Relaxed structures: Cu2HgSnSTe3

A uniaxial stress strained Cu2HgSnSTe3 along [010]. Positive strain is tensile. Indices refer to the conventional cell of the ordered crystal (Cm). The atoms and the rest of the lattice relaxed, so that the only stress is the imposed one.

Cu2HgSnSTe3 (Cm), relaxed in PBEsol (VASP):
{"group": "Cm", "cell": {"a": 8.538, "b": 8.546, "c": 7.288, "beta": 125.21}, "sites": [["Cu", "4b", 0.0016, 0.2234, 0.9997], ["Hg", "2a", 0.0228, 0.5, 0.5339], ["S", "2a", 0.3983, 0.5, 0.7983], ["Sn", "2a", 0.4951, 0.5, 0.5332], ["Te", "2a", 0.3979, 0, 0.8173], ["Te", "4b", 0.3652, 0.2512, 0.2314]]}

Cu2HgSnSTe3 (Cm), +1% uniaxial strain along [010], relaxed in r2SCAN (VASP):
{"group": "Cm", "cell": {"a": 8.602, "b": 8.718, "c": 7.319, "beta": 125.4}, "sites": [["Cu", "4b", 0.0013, 0.2231, 0.9988], ["Hg", "2a", 0.0183, 0.5, 0.5295], ["S", "2a", 0.4003, 0.5, 0.7966], ["Sn", "2a", 0.496, 0.5, 0.534], ["Te", "2a", 0.3961, 0, 0.8163], ["Te", "4b", 0.3671, 0.2538, 0.2354]]}

Cu2HgSnSTe3 (Cm), +1% uniaxial strain along [010], relaxed in PBEsol (VASP):
{"group": "Cm", "cell": {"a": 8.537, "b": 8.631, "c": 7.257, "beta": 125.4}, "sites": [["Cu", "4b", 0.0011, 0.2233, 0.9985], ["Hg", "2a", 0.0217, 0.5, 0.5326], ["S", "2a", 0.3989, 0.5, 0.7993], ["Sn", "2a", 0.495, 0.5, 0.5329], ["Te", "2a", 0.3986, 0, 0.8191], ["Te", "4b", 0.3656, 0.2514, 0.232]]}

Cu2HgSnSTe3 (Cm), +2% uniaxial strain along [010], relaxed in r2SCAN (VASP):
{"group": "Cm", "cell": {"a": 8.604, "b": 8.804, "c": 7.289, "beta": 125.59}, "sites": [["Cu", "4b", 0.001, 0.2227, 0.998], ["Hg", "2a", 0.0171, 0.5, 0.5282], ["S", "2a", 0.4007, 0.5, 0.7973], ["Sn", "2a", 0.496, 0.5, 0.5336], ["Te", "2a", 0.3969, 0, 0.818], ["Te", "4b", 0.3675, 0.254, 0.2359]]}

Cu2HgSnSTe3 (Cm), +2% uniaxial strain along [010], relaxed in PBEsol (VASP):
{"group": "Cm", "cell": {"a": 8.538, "b": 8.717, "c": 7.226, "beta": 125.58}, "sites": [["Cu", "4b", 0.0007, 0.223, 0.9975], ["Hg", "2a", 0.0206, 0.5, 0.5313], ["S", "2a", 0.3994, 0.5, 0.8001], ["Sn", "2a", 0.4949, 0.5, 0.5325], ["Te", "2a", 0.3994, 0, 0.8209], ["Te", "4b", 0.366, 0.2516, 0.2326]]}

Cu2HgSnSTe3 (Cm), +3% uniaxial strain along [010], relaxed in r2SCAN (VASP):
{"group": "Cm", "cell": {"a": 8.607, "b": 8.89, "c": 7.258, "beta": 125.78}, "sites": [["Cu", "4b", 0.0005, 0.2219, 0.9975], ["Hg", "2a", 0.0161, 0.5, 0.5268], ["S", "2a", 0.4012, 0.5, 0.7978], ["Sn", "2a", 0.4961, 0.5, 0.5331], ["Te", "2a", 0.3977, 0, 0.8196], ["Te", "4b", 0.3677, 0.2541, 0.2362]]}

Cu2HgSnSTe3 (Cm), +3% uniaxial strain along [010], relaxed in PBEsol (VASP):
{"group": "Cm", "cell": {"a": 8.538, "b": 8.802, "c": 7.195, "beta": 125.78}, "sites": [["Cu", "4b", 0.0003, 0.2228, 0.9966], ["Hg", "2a", 0.0194, 0.5, 0.53], ["S", "2a", 0.3998, 0.5, 0.801], ["Sn", "2a", 0.4948, 0.5, 0.532], ["Te", "2a", 0.4002, 0, 0.8227], ["Te", "4b", 0.3664, 0.2517, 0.2331]]}

Cu2HgSnSTe3 (Cm), +3% uniaxial strain along [010], other dimensions held, relaxed in r2SCAN (VASP):
{"group": "Cm", "cell": {"a": 8.601, "b": 8.89, "c": 7.347, "beta": 125.21}, "sites": [["Cu", "4b", 0.0008, 0.2215, 0.9979], ["Hg", "2a", 0.0151, 0.5, 0.5258], ["S", "2a", 0.4014, 0.5, 0.7972], ["Sn", "2a", 0.4964, 0.5, 0.5334], ["Te", "2a", 0.397, 0, 0.8179], ["Te", "4b", 0.3681, 0.2544, 0.2374]]}

Cu2HgSnSTe3 (Cm), +3% uniaxial strain along [010], other dimensions held, relaxed in PBEsol (VASP):
{"group": "Cm", "cell": {"a": 8.538, "b": 8.802, "c": 7.288, "beta": 125.21}, "sites": [["Cu", "4b", 0.0002, 0.2223, 0.9972], ["Hg", "2a", 0.0192, 0.5, 0.5293], ["S", "2a", 0.4001, 0.5, 0.8004], ["Sn", "2a", 0.4953, 0.5, 0.5322], ["Te", "2a", 0.3997, 0, 0.8209], ["Te", "4b", 0.3664, 0.2519, 0.2339]]}
